Relaxed structures: C2H8MgN2O4S2

In C2H8MgN2O4S2 at 8 GPa, every S atom was replaced by Se or Te. Each began in the structure of C2H8MgN2O4S2, and the atoms and the lattice relaxed at 8 GPa within its symmetry.

C2H8MgN2O4S2 (P21/c), at 8 GPa, relaxed in r2SCAN+rVV10 (our DFT code):
{"group": "P2_1/c", "cell": {"a": 6.621, "b": 9.113, "c": 5.802, "beta": 102.58}, "sites": [["C", "4e", 0.3186, 0.7442, 0.1617], ["H", "4e", 0.1097, 0.1926, 0.3417], ["H", "4e", 0.1672, 0.0312, 0.4239], ["H", "4e", 0.2685, 0.0725, 0.7794], ["H", "4e", 0.3296, 0.1475, 0.0198], ["Mg", "2a", 0, 0, 0], ["N", "4e", 0.2221, 0.648, 0.6321], ["O", "4e", 0.0588, 0.0911, 0.3294], ["O", "4e", 0.21, 0.1377, 0.8837], ["S", "4e", 0.4562, 0.5968, 0.1866]]}

C2H8MgN2O4Se2 (P21/c), at 8 GPa, relaxed in HSE06+D3 (VASP):
{"group": "P2_1/c", "cell": {"a": 6.956, "b": 9.182, "c": 5.958, "beta": 104.36}, "sites": [["C", "4e", 0.3069, 0.7471, 0.1628], ["H", "4e", 0.1043, 0.1898, 0.3411], ["H", "4e", 0.168, 0.0306, 0.4246], ["H", "4e", 0.2472, 0.0815, 0.7813], ["H", "4e", 0.3147, 0.1522, 0.0195], ["Mg", "2a", 0, 0, 0], ["N", "4e", 0.2133, 0.6474, 0.624], ["O", "4e", 0.0633, 0.0873, 0.3241], ["O", "4e", 0.1961, 0.1426, 0.8886], ["Se", "4e", 0.452, 0.588, 0.1929]]}

C2H8MgN2O4Se2 (P21/c), at 8 GPa, relaxed in rVV10 (our DFT code):
{"group": "P2_1/c", "cell": {"a": 6.937, "b": 9.264, "c": 5.936, "beta": 103.34}, "sites": [["C", "4e", 0.3101, 0.7499, 0.6692], ["H", "4e", 0.1027, 0.1908, 0.3405], ["H", "4e", 0.1616, 0.0311, 0.4251], ["H", "4e", 0.2508, 0.0805, 0.7753], ["H", "4e", 0.3161, 0.1533, 0.0136], ["Mg", "2a", 0, 0, 0], ["N", "4e", 0.2152, 0.6446, 0.6313], ["O", "4e", 0.056, 0.0889, 0.327], ["O", "4e", 0.1959, 0.1422, 0.8829], ["Se", "4e", 0.4578, 0.5906, 0.1946]]}

C2H8MgN2O4Se2 (P21/c), at 8 GPa, relaxed in r2SCAN+D3(BJ) (our DFT code):
{"group": "P2_1/c", "cell": {"a": 6.897, "b": 9.182, "c": 5.886, "beta": 103.14}, "sites": [["C", "4e", 0.3114, 0.7495, 0.67], ["H", "4e", 0.1003, 0.1915, 0.3393], ["H", "4e", 0.1612, 0.0323, 0.4216], ["H", "4e", 0.2499, 0.0784, 0.7759], ["H", "4e", 0.3144, 0.1527, 0.0117], ["Mg", "2a", 0, 0, 0], ["N", "4e", 0.2153, 0.6447, 0.6337], ["O", "4e", 0.0552, 0.0897, 0.326], ["O", "4e", 0.1951, 0.1408, 0.882], ["Se", "4e", 0.4587, 0.5925, 0.1974]]}

C2H8MgN2O4Se2 (P21/c), at 8 GPa, relaxed in r2SCAN+rVV10 (our DFT code):
{"group": "P2_1/c", "cell": {"a": 6.898, "b": 9.178, "c": 5.872, "beta": 102.92}, "sites": [["C", "4e", 0.3122, 0.7488, 0.6716], ["H", "4e", 0.099, 0.192, 0.339], ["H", "4e", 0.1597, 0.0326, 0.4209], ["H", "4e", 0.2499, 0.0781, 0.7748], ["H", "4e", 0.3139, 0.1532, 0.0104], ["Mg", "2a", 0, 0, 0], ["N", "4e", 0.2156, 0.6441, 0.6359], ["O", "4e", 0.0535, 0.0902, 0.3263], ["O", "4e", 0.1946, 0.1406, 0.8809], ["Se", "4e", 0.4599, 0.593, 0.1982]]}

C2H8MgN2O4Te2 (P21/c), at 8 GPa, relaxed in HSE06+D3 (VASP):
{"group": "P2_1/c", "cell": {"a": 7.458, "b": 9.35, "c": 6.013, "beta": 104.26}, "sites": [["C", "4e", 0.2921, 0.7415, 0.6765], ["H", "4e", 0.0907, 0.1881, 0.3411], ["H", "4e", 0.1544, 0.0326, 0.4241], ["H", "4e", 0.2301, 0.0904, 0.7834], ["H", "4e", 0.2907, 0.1583, 0.0194], ["Mg", "2a", 0, 0, 0], ["N", "4e", 0.1989, 0.642, 0.6255], ["O", "4e", 0.0563, 0.0867, 0.3218], ["O", "4e", 0.179, 0.1457, 0.8925], ["Te", "4e", 0.4496, 0.5858, 0.1987]]}

C2H8MgN2O4Te2 (P21/c), at 8 GPa, relaxed in rVV10 (our DFT code):
{"group": "P2_1/c", "cell": {"a": 7.387, "b": 9.444, "c": 6.005, "beta": 102.59}, "sites": [["C", "4e", 0.2945, 0.7382, 0.684], ["H", "4e", 0.0885, 0.1875, 0.3414], ["H", "4e", 0.1466, 0.0317, 0.4256], ["H", "4e", 0.2365, 0.0918, 0.78], ["H", "4e", 0.2923, 0.1609, 0.0162], ["Mg", "2a", 0, 0, 0], ["N", "4e", 0.2003, 0.6396, 0.6268], ["O", "4e", 0.0488, 0.0868, 0.3247], ["O", "4e", 0.1802, 0.1476, 0.889], ["Te", "4e", 0.4541, 0.5878, 0.2009]]}

C2H8MgN2O4Te2 (P21/c), at 8 GPa, relaxed in r2SCAN+D3(BJ) (our DFT code):
{"group": "P2_1/c", "cell": {"a": 7.329, "b": 9.368, "c": 5.976, "beta": 102.54}, "sites": [["C", "4e", 0.297, 0.7375, 0.6828], ["H", "4e", 0.086, 0.1888, 0.3385], ["H", "4e", 0.1468, 0.0339, 0.4207], ["H", "4e", 0.2348, 0.0886, 0.7792], ["H", "4e", 0.2909, 0.1602, 0.0111], ["Mg", "2a", 0, 0, 0], ["N", "4e", 0.2023, 0.6385, 0.6307], ["O", "4e", 0.048, 0.0882, 0.3223], ["O", "4e", 0.179, 0.1455, 0.886], ["Te", "4e", 0.4566, 0.5903, 0.2032]]}
